Relaxed structures: MgH2MoO5

A uniaxial stress strained MgH2MoO5 along [001]. Positive strain is tensile. The atoms and the rest of the lattice relaxed, so that the only stress is the imposed one.

MgH2MoO5 (P-1), -1% uniaxial strain along [001], relaxed in PBE (VASP):
{"group": "P-1", "cell": {"a": 5.749, "b": 5.88, "c": 6.928, "alpha": 100.01, "beta": 94.89, "gamma": 106.52}, "sites": [["H", "2i", 0.0747, 0.6015, 0.1936], ["H", "2i", 0.125, 0.6469, 0.8028], ["Mg", "2i", 0.36, 0.2929, 0.8061], ["Mo", "2i", 0.2537, 0.1191, 0.2526], ["O", "2i", 0.074, 0.9706, 0.7921], ["O", "2i", 0.0938, 0.4708, 0.7813], ["O", "2i", 0.3515, 0.2324, 0.5054], ["O", "2i", 0.3554, 0.8631, 0.1786], ["O", "2i", 0.3821, 0.3569, 0.1226]]}

MgH2MoO5 (P-1), +1% uniaxial strain along [001], relaxed in PBE (VASP):
{"group": "P-1", "cell": {"a": 5.737, "b": 5.852, "c": 7.068, "alpha": 100.36, "beta": 94.58, "gamma": 106.55}, "sites": [["H", "2i", 0.076, 0.6011, 0.1902], ["H", "2i", 0.1239, 0.6492, 0.8065], ["Mg", "2i", 0.3585, 0.2923, 0.805], ["Mo", "2i", 0.2557, 0.1226, 0.2563], ["O", "2i", 0.0723, 0.97, 0.7909], ["O", "2i", 0.094, 0.4724, 0.788], ["O", "2i", 0.348, 0.2369, 0.5053], ["O", "2i", 0.3593, 0.8656, 0.1843], ["O", "2i", 0.3833, 0.3567, 0.1244]]}

MgH2MoO5 (P-1), +2% uniaxial strain along [001], relaxed in PBE (VASP):
{"group": "P-1", "cell": {"a": 5.731, "b": 5.838, "c": 7.138, "alpha": 100.49, "beta": 94.49, "gamma": 106.55}, "sites": [["H", "2i", 0.0765, 0.6007, 0.189], ["H", "2i", 0.1236, 0.6505, 0.8082], ["Mg", "2i", 0.3578, 0.2922, 0.8039], ["Mo", "2i", 0.2564, 0.1239, 0.2578], ["O", "2i", 0.0718, 0.9701, 0.7907], ["O", "2i", 0.0942, 0.4734, 0.7906], ["O", "2i", 0.3458, 0.2383, 0.5049], ["O", "2i", 0.3609, 0.8665, 0.1869], ["O", "2i", 0.3838, 0.3569, 0.1257]]}

MgH2MoO5 (P-1), +2% uniaxial strain along [001], other dimensions held, relaxed in PBE (VASP):
{"group": "P-1", "cell": {"a": 5.744, "b": 5.869, "c": 7.138, "alpha": 100.38, "beta": 94.81, "gamma": 106.48}, "sites": [["H", "2i", 0.0762, 0.6024, 0.19], ["H", "2i", 0.1236, 0.6477, 0.8089], ["Mg", "2i", 0.3582, 0.2915, 0.8039], ["Mo", "2i", 0.2568, 0.1239, 0.2571], ["O", "2i", 0.0709, 0.9707, 0.7919], ["O", "2i", 0.0939, 0.4715, 0.79], ["O", "2i", 0.3458, 0.2373, 0.5047], ["O", "2i", 0.3615, 0.8679, 0.1868], ["O", "2i", 0.3842, 0.3568, 0.126]]}
